Relaxed structures: ZnGa2SSe3

In ZnGa2SSe3, one Zn atom in 5 was replaced by Li, Au or Hg. All runs used one cell of 35 atoms, in which the atoms and the lattice relaxed.

Li substituting for Zn in ZnGa2SSe3 (P1), 1 in 5, relaxed in r2SCAN:
35
Lattice="8.2339 -2.743 -5.3495 -2.717 -8.259 -5.3792 2.5951 8.3266 -5.3828" pbc="T T T"
Ga 5.424 -2.612 -13.361
Se 6.933 -4.041 -12.176
Se 6.84 1.474 -12.17
S 4.026 -1.292 -12.081
Li 5.43 -5.504 -10.771
Ga 2.738 -2.631 -10.699
Zn 5.412 0.048 -10.749
Ga 8.173 2.881 -10.723
Se 4.207 -9.468 -9.314
Se 4.14 -3.926 -9.271
Se 6.784 -1.4 -9.308
Se 1.233 -1.338 -9.301
Se 4.109 1.546 -9.303
Se 6.722 4.171 -9.285
Ga 2.734 -5.385 -8.007
Ga 2.666 0.113 -8.006
Ga 8.141 0.098 -7.974
Se -1.265 -6.86 -6.801
Se 4.149 -1.369 -6.794
S 6.744 1.397 -6.76
Se 4.143 4.209 -6.778
S 1.341 -4.111 -6.688
S 6.879 -4.112 -6.693
S 1.328 1.462 -6.717
Zn 2.714 -2.754 -5.361
Zn 8.226 -2.725 -5.359
Ga 0.02 0.09 -5.407
Ga 5.502 0.089 -5.402
Zn 2.688 2.814 -5.368
Ga 0.052 -5.453 -5.322
Se -1.374 -4.164 -3.915
Se 1.434 -1.229 -3.929
Se 4.053 1.367 -3.924
Se 1.351 4.294 -3.926
Ga 0.012 -2.709 -2.633

Li substituting for Zn in ZnGa2SSe3 (P1), 1 in 5, relaxed in PBEsol:
35
Lattice="8.1281 -2.7089 -5.3146 -2.6873 -8.1605 -5.35 2.5608 8.2281 -5.3518" pbc="T T T"
Ga 5.351 -2.58 -13.285
Se 6.866 -4.032 -12.128
Se 6.775 1.421 -12.126
S 3.946 -1.24 -12.033
Li 5.353 -5.436 -10.711
Zn 5.338 0.051 -10.687
Ga 8.064 2.848 -10.658
Ga 2.701 -2.599 -10.637
Se 4.189 -9.323 -9.237
Se 6.719 -6.849 -9.182
Se 4.129 -3.85 -9.195
Se 1.173 -1.354 -9.22
Se 6.652 -1.411 -9.23
Se 4.09 1.56 -9.228
Se 6.592 4.096 -9.205
Ga 2.696 -5.317 -7.963
Ga 2.63 0.111 -7.961
Ga 8.031 0.098 -7.928
Se -1.229 -6.814 -6.788
Se 4.127 -1.388 -6.778
Se 4.117 4.124 -6.762
S 1.294 -4.024 -6.669
S 6.766 -4.026 -6.67
S 6.632 1.422 -6.74
S 1.282 1.479 -6.698
Ga 0.017 0.085 -5.375
Ga 5.428 0.093 -5.364
Ga 0.042 -5.386 -5.291
Zn 2.68 -2.719 -5.332
Zn 8.123 -2.696 -5.321
Zn 2.651 2.78 -5.339
Se 1.454 -1.185 -3.883
Se 3.959 1.326 -3.873
Se 1.371 4.27 -3.881
Ga 0.009 -2.678 -2.622

Au substituting for Zn in ZnGa2SSe3 (P1), 1 in 5, relaxed in r2SCAN:
35
Lattice="8.2906 -2.7524 -5.3274 -2.744 -8.335 -5.345 2.6372 8.3944 -5.3434" pbc="T T T"
Ga 5.458 -2.636 -13.279
Se 7.058 -4.015 -12.089
Se 6.919 1.497 -12.106
S 4.078 -1.31 -12.004
Au 5.469 -5.515 -10.808
Ga 2.72 -2.617 -10.662
Zn 5.478 0.057 -10.7
Ga 8.247 2.912 -10.658
Se 4.221 -9.565 -9.245
Se 4.15 -3.915 -9.24
Se 6.849 -1.391 -9.244
Se 1.244 -1.332 -9.232
Se 4.167 1.535 -9.238
Se 6.8 4.195 -9.207
Ga 2.769 -5.443 -7.98
Ga 2.698 0.116 -7.957
Ga 8.212 0.109 -7.927
Se -1.293 -6.919 -6.752
Se 4.158 -1.396 -6.753
S 1.377 -4.165 -6.66
S 6.915 -4.149 -6.671
S 6.733 1.358 -6.702
S 1.376 1.488 -6.669
Se 4.167 4.261 -6.737
Zn 8.261 -2.734 -5.351
Ga 0.095 -5.529 -5.323
Zn 2.729 -2.795 -5.316
Ga 5.491 0.037 -5.325
Ga 0.081 0.146 -5.323
Zn 2.721 2.865 -5.315
Se -1.351 -4.254 -3.908
Se 1.452 -1.254 -3.891
Se 4.09 1.395 -3.89
Se 1.361 4.333 -3.873
Ga -0.001 -2.721 -2.638

Au substituting for Zn in ZnGa2SSe3 (P1), 1 in 5, relaxed in PBEsol:
35
Lattice="8.1242 -2.7118 -5.3213 -2.6937 -8.2003 -5.3524 2.5711 8.2683 -5.3566" pbc="T T T"
Ga 5.323 -2.569 -13.332
Se 6.87 -4.016 -12.161
Se 6.786 1.438 -12.135
S 3.946 -1.247 -12.038
Au 5.37 -5.453 -10.678
Ga 2.681 -2.596 -10.659
Zn 5.342 0.062 -10.707
Ga 8.067 2.87 -10.667
Se 4.18 -9.363 -9.249
Se 4.14 -3.803 -9.17
Se 1.16 -1.356 -9.211
Se 6.649 -1.402 -9.241
Se 4.093 1.56 -9.237
Se 6.594 4.115 -9.215
Ga 2.706 -5.347 -7.973
Ga 2.628 0.116 -7.972
Ga 8.044 0.107 -7.957
Se -1.244 -6.842 -6.793
Se 4.116 -1.389 -6.787
S 6.609 1.43 -6.773
Se 4.124 4.148 -6.764
S 1.3 -4.047 -6.68
S 6.757 -4.044 -6.678
S 1.294 1.485 -6.696
Ga 0.027 0.105 -5.364
Ga 5.424 0.09 -5.366
Ga 0.053 -5.423 -5.321
Zn 2.675 -2.733 -5.337
Zn 8.113 -2.699 -5.335
Zn 2.658 2.805 -5.34
Se 1.438 -1.207 -3.891
Se 3.981 1.351 -3.885
Se 1.377 4.294 -3.883
Se -1.398 -4.244 -3.806
Ga 0.005 -2.686 -2.621

Hg substituting for Zn in ZnGa2SSe3 (P1), 1 in 5, relaxed in r2SCAN:
35
Lattice="8.2886 -2.7566 -5.3946 -2.7253 -8.3112 -5.4034 2.6293 8.367 -5.4014" pbc="T T T"
Ga 5.465 -2.62 -13.473
Se 7.08 -4.027 -12.345
Se 6.891 1.486 -12.23
S 4.097 -1.331 -12.146
Hg 5.52 -5.485 -10.784
Ga 2.758 -2.628 -10.778
Zn 5.467 0.041 -10.816
Ga 8.24 2.893 -10.79
Se 4.241 -9.527 -9.382
Se 6.846 -1.419 -9.379
Se 1.286 -1.336 -9.371
Se 4.155 1.528 -9.359
Se 6.792 4.185 -9.344
Se 4.125 -3.875 -9.223
Ga 2.703 0.111 -8.052
Ga 8.215 0.076 -8.068
Ga 2.728 -5.435 -8.028
S 6.744 1.358 -6.863
Se -1.277 -6.891 -6.831
Se 4.17 -1.361 -6.811
Se 4.191 4.226 -6.798
S 6.934 -4.153 -6.743
S 1.351 -4.141 -6.713
S 1.37 1.448 -6.735
Ga 0.083 -5.508 -5.369
Zn 2.732 -2.77 -5.387
Zn 8.271 -2.732 -5.418
Ga 0.049 0.103 -5.417
Ga 5.515 0.076 -5.414
Zn 2.716 2.833 -5.39
Se 1.43 -1.259 -3.95
Se 4.092 1.384 -3.947
Se 1.359 4.306 -3.949
Se -1.328 -4.311 -3.823
Ga 0.035 -2.719 -2.628

Hg substituting for Zn in ZnGa2SSe3 (P1), 1 in 5, relaxed in PBEsol:
35
Lattice="8.1957 -2.7273 -5.3616 -2.6931 -8.2174 -5.3706 2.5974 8.2736 -5.3698" pbc="T T T"
Ga 5.404 -2.591 -13.394
Se 7.023 -4.022 -12.294
Se 6.837 1.435 -12.181
S 4.028 -1.281 -12.094
Zn 5.405 0.041 -10.751
Hg 5.457 -5.427 -10.72
Ga 2.73 -2.599 -10.712
Ga 8.145 2.861 -10.725
Se 4.233 -9.394 -9.304
Se 6.73 -1.431 -9.301
Se 1.234 -1.348 -9.292
Se 4.146 1.539 -9.281
Se 6.676 4.111 -9.266
Se 4.12 -3.808 -9.146
Ga 2.698 -5.372 -7.981
Ga 2.672 0.11 -8.005
Ga 8.122 0.075 -8.021
Se -1.236 -6.849 -6.814
Se 4.149 -1.381 -6.794
S 6.647 1.38 -6.841
Se 4.169 4.143 -6.781
S 1.311 -4.059 -6.691
S 6.834 -4.074 -6.722
S 1.329 1.467 -6.715
Zn 2.701 -2.739 -5.355
Zn 8.178 -2.703 -5.384
Ga 0.046 0.1 -5.384
Ga 5.452 0.078 -5.379
Zn 2.685 2.802 -5.359
Ga 0.078 -5.445 -5.334
Se 1.452 -1.218 -3.904
Se 4.006 1.342 -3.899
Se 1.38 4.284 -3.905
Se -1.355 -4.288 -3.776
Ga 0.035 -2.689 -2.613
